Computed properties of Y3In2GaN6 (P4mm)

Y3In2GaN6 was built from Sc3In2AlN6 (P4mm; itself made from ScN by substitution) by replacing Sc by Y, then replacing Al by Ga.

The geometry is from PBE (VASP, 520 eV cutoff) under symmetry constraints. Single-point runs followed with the hybrid HSE03 (VASP). Values from the machine-learned potential PET-OMAD-S follow a separate relaxation.

Computing times, on virtual CPUs of a shared server
Method | k-points | One run
PBE (VASP) | 9×9×2 | 2.2 min on 2 CPUs
r2SCAN (VASP) | 9×9×2 | 3 min on 4 CPUs
HSE03 (VASP) | 5×5×1 | 4.5 min on 6 CPUs
PET-OMAD-S | n/a | under 1 s on 1 CPU
One run is the wall time to compute the 12-atom cell from scratch, at fixed geometry with those k-points, plus any analysis of its bands, orbitals and charges, which differs between methods.

A machine-learned potential finds that this structure, once disturbed, distorts and gains at least 32 meV per atom.

The crystal is tetragonal (P4mm). Its primitive cell in JSON:
{"lattice_angstrom": [[3.4213, 0.0, 0.0], [0.0, -3.4213, 0.0], [0.0, 0.0, -13.9137]], "species": ["N", "N", "N", "N", "N", "N", "Ga", "Y", "Y", "Y", "In", "In"], "fractional": [[0.0, 0.0, 0.8298], [0.5, 0.5, 0.6603], [0.0, 0.0, 0.4842], [0.5, 0.5, 0.34], [0.0, 0.0, 0.1796], [0.5, 0.5, 0.0035], [0.0, 0.0, 0.3365], [0.0, 0.0, 0.0008], [0.0, 0.0, 0.6585], [0.5, 0.5, 0.1823], [0.5, 0.5, 0.8321], [0.5, 0.5, 0.4924]]}

Band gap (eV): PBE gives 0.39, HSE03 gives 1.07
Formation energy (eV/atom): PBE gives −0.716, PET-OMAD-S gives −0.864
Volume per atom (Å³): PBE gives 13.57, PET-OMAD-S gives 13.11
Harmonic-mean electron mass (m_e): PBE gives 0.102

In PBE the gap is indirect; the valence edge is mainly N p; the conduction edge is mainly In s and N s.

At 0 K, PET-OMAD-S finds it unstable, with imaginary vibration at the zone centre (down to 223i cm⁻¹).